Relaxed structures: Cu2NiTi3S8

In Cu2NiTi3S8, one Cu atom in 4 was replaced by Pd or Cd. All runs used one cell of 28 atoms, in which the atoms and the lattice relaxed.

Cu2NiTi3S8 (R-3m), spin-polarized, relaxed in PBE (VASP):
{"group": "R-3m", "cell": {"a": 6.99, "c": 17.499}, "sites": [["Cu", "6c", 0, 0, 0.1238], ["Ni", "3b", 0, 0, 0.5], ["S", "6c", 0, 0, 0.254], ["S", "18h", 0.0208, 0.5104, 0.2506], ["Ti", "9e", 0, 0.5, 0]]}

Pd substituting for Cu in Cu2NiTi3S8 (R-3m), 1 in 4, spin-polarized, relaxed in PBE (VASP):
28
Lattice="-3.505 6.0708 0 3.505 6.0708 0 3.505 2.0236 -11.6931" pbc="T T T"
S 3.505 4.168 -10.259
S 1.857 7.022 -10.259
S 5.153 7.022 -10.259
S 3.505 10.118 -10.339
Cu 0 8.094 -9.491
Ni 3.505 6.071 -8.811
Pd 3.505 10.118 -7.971
S 1.947 5.171 -7.32
S 3.505 7.87 -7.32
S 1.558 11.242 -7.32
S 0 8.094 -7.195
Ti -1.747 7.086 -5.8
Ti 1.747 7.086 -5.8
Ti 0 10.111 -5.8
S 1.825 2.993 -4.419
S 3.505 6.071 -4.415
S 0 6.155 -4.419
S 1.68 9.064 -4.419
Cu 0 4.047 -3.629
Ni 0 8.094 -2.98
Cu 3.505 6.071 -2.145
S -1.64 7.148 -1.461
S 1.64 7.148 -1.461
S 0 9.988 -1.461
S 0 4.047 -1.373
Ti 0 6.092 -0.012
Ti -1.734 9.095 -0.012
Ti 1.734 9.095 -0.012

Cd substituting for Cu in Cu2NiTi3S8 (R-3m), 1 in 4, spin-polarized, relaxed in PBE (VASP):
28
Lattice="-3.5397 6.131 0 3.5397 6.131 0 3.5397 2.0437 -11.7619" pbc="T T T"
S 3.54 10.218 -10.488
S 3.54 4.193 -10.364
S 1.861 7.1 -10.364
S 5.218 7.1 -10.364
Cu 0 8.175 -9.56
Ni 3.54 6.131 -8.955
Cd 3.54 10.218 -7.985
S 2.035 5.262 -7.302
S 3.54 7.868 -7.302
S 1.504 11.393 -7.302
S 0 8.175 -7.232
Ti -1.733 7.174 -5.775
Ti 1.733 7.174 -5.775
Ti 0 10.176 -5.775
S 1.844 3.023 -4.423
S 3.54 6.131 -4.426
S 0 6.217 -4.423
S 1.696 9.154 -4.423
Cu 0 4.087 -3.68
Ni 0 8.175 -2.99
Cu 3.54 6.131 -2.138
S -1.647 7.223 -1.477
S 1.648 7.223 -1.477
S 0 10.077 -1.477
S 0 4.087 -1.419
Ti -1.748 3.078 -0.043
Ti 1.748 3.078 -0.043
Ti 0 6.106 -0.043
